Crystal record: Hg4SSe3 (Cm)

Hg4SSe3 was modelled from Cd4SSe3 (Cm; itself made from CdSe by substitution) by replacing Cd by Hg.

LDA: plane-wave DFT (GPAW), gave the structure
MACE-MPA-0: machine-learned potential, relaxed for itself

Computing times, on virtual CPUs of a shared server
Method | k-points | One run
LDA (GPAW) | 6×6×6 | 3.2 min on 8 CPUs
MACE-MPA-0 | n/a | under 1 s on 1 CPU
One run is the wall time to compute the 8-atom cell from scratch, at fixed geometry with those k-points, plus any analysis of its bands, orbitals and charges, which differs between methods.

The formation energy's elemental references include the S8 molecule.

Monoclinic, Cm (No. 8), with a = 15.722 Å, b = 4.252 Å, c = 7.355 Å, β = 117.9°
S 2a (0.3114, 0, 0.978)
Se 2a (0.0602, 0, 0.392), 2a (0.8114, 0, 0.479), 2a (0.5656, 0, 0.900)
Hg 2a (0.2497, 0, 0.591), 2a (0.4941, 0, 0.158), 2a (0.7558, 0, 0.081), 2a (0.0001, 0, 0.669)

Property | Method and value
Formation energy (eV/atom) | LDA gives −0.227, MACE-MPA-0 gives −0.191
Volume per atom (Å³) | LDA gives 27.16, MACE-MPA-0 gives 30.07
Bulk modulus (GPa) | MACE-MPA-0 gives 41
Highest TO phonon at Γ (cm⁻¹) | MACE-MPA-0 gives 215

It has no band gap in LDA. In Quantum ESPRESSO, LDA gives a formation energy of −0.182 eV/atom. The force field Stillinger-Weber disagrees on the highest TO phonon at Γ, giving 331 cm⁻¹.

At 0 K, local-orbital LDA in the program CP2K finds no imaginary vibration at the zone centre.